Relaxed structures: PbZrO3

In PbZrO3 at 6 GPa, every Pb atom was replaced by Zn, Ge, Sr or Ba. Each began in the structure of PbZrO3, and the atoms and the lattice relaxed at 6 GPa within its symmetry.

ZnZrO3 (Pm-3m), at 6 GPa, relaxed in PBEsol (VASP):
{"group": "Pm-3m", "cell": {"a": 4.029}, "sites": [["O", "3c", 0, 0.5, 0.5], ["Zn", "1a", 0, 0, 0], ["Zr", "1b", 0.5, 0.5, 0.5]]}

GeZrO3 (Pm-3m), at 6 GPa, relaxed in PBEsol (VASP):
{"group": "Pm-3m", "cell": {"a": 4.047}, "sites": [["Ge", "1a", 0, 0, 0], ["O", "3c", 0, 0.5, 0.5], ["Zr", "1b", 0.5, 0.5, 0.5]]}

SrZrO3 (Pm-3m), at 6 GPa, relaxed in PBEsol (VASP):
{"group": "Pm-3m", "cell": {"a": 4.087}, "sites": [["O", "3c", 0, 0.5, 0.5], ["Sr", "1a", 0, 0, 0], ["Zr", "1b", 0.5, 0.5, 0.5]]}

BaZrO3 (Pm-3m), at 6 GPa, relaxed in PBEsol (VASP):
{"group": "Pm-3m", "cell": {"a": 4.143}, "sites": [["Ba", "1a", 0, 0, 0], ["O", "3c", 0, 0.5, 0.5], ["Zr", "1b", 0.5, 0.5, 0.5]]}
